RuAgGaAl (F-43m)

This crystal was built from RuPdGaAl (F-43m) by replacing Pd by Ag.

Method
Structure relaxed by r2SCAN in our DFT code. Relaxed separately: the hybrid HSE06 (our DFT code).

Computing times, on virtual CPUs of a shared AMD EPYC server
Method | k-points | One run
r2SCAN (our DFT code) | 11×11×11 | 26 s on 1 CPU
r2SCAN (VASP) | 11×11×11 | not given
OFR2 (VASP) | 11×11×11 | not given
r2SCAN+D3(BJ)-ATM (our DFT code) | 11×11×11 | 14 s on 1 CPU
HSE03 (our DFT code) | 9×9×9 | 37 s on 4 CPUs
HSE06 (our DFT code) | 9×9×9 | 30 s on 4 CPUs
One run is the wall time to compute the 4-atom cell from scratch, at fixed geometry with those k-points, plus any analysis of its bands, orbitals and charges, which differs between methods.

The plasma energy is the unscreened one, from the bands' slopes on the Fermi surface, which was sampled on a fine grid of its own, and not on the k-mesh. It is not the plasmon's energy, which is shifted by transitions between bands. Among metals that have been measured, Drude fits to optical data mostly come within 10% of such values for simple and noble metals. They are up to about 40% lower for transition metals and their compounds, and lower still for strongly correlated ones. The product ρλ of resistivity and mean free path follows from the Fermi surface alone, which was sampled on a fine grid of its own, and not on the k-mesh. It assumes one mean free path λ for all electrons, and gives neither ρ nor λ by itself. The smaller it is, the less resistivity a thin film's or wire's surfaces add. As a guide to real films it is rough: among metals that have been measured, fits to resistivity against thickness match it for some, and are larger for most, at times tenfold. HSE06 tends to make a metal's bands too wide and its moments too large, so a GGA is often nearer to measurement.

Structure
The crystal is cubic (F-43m). Its primitive cell in POSCAR format:
RuAgGaAl
1.0
0 3.075 3.075
3.075 0 3.075
3.075 3.075 0
Al Ga Ru Ag
1 1 1 1
Direct
0.25 0.25 0.25
0.75 0.75 0.75
0 0 0
0.5 0.5 0.5

Stability
At 0 K, PBEsol in our DFT code finds an imaginary vibration in a supercell of 256 atoms, which may only come from too few k-points, though HSE06 finds no imaginary vibration at the zone centre.

Properties
Method | Formation energy (eV/atom) | Volume per atom (Å³) | Drude plasma energy (mean over directions), in eV | Resistivity times mean free path, ρλ (mean over directions), in 10⁻¹⁶ Ω m²
r2SCAN | −0.151 | 14.54 | 6.42 | 9.23
HSE06 | −0.206 | 14.53 | n/a | n/a

It has no band gap in r2SCAN. It has none in HSE03 or HSE06 either.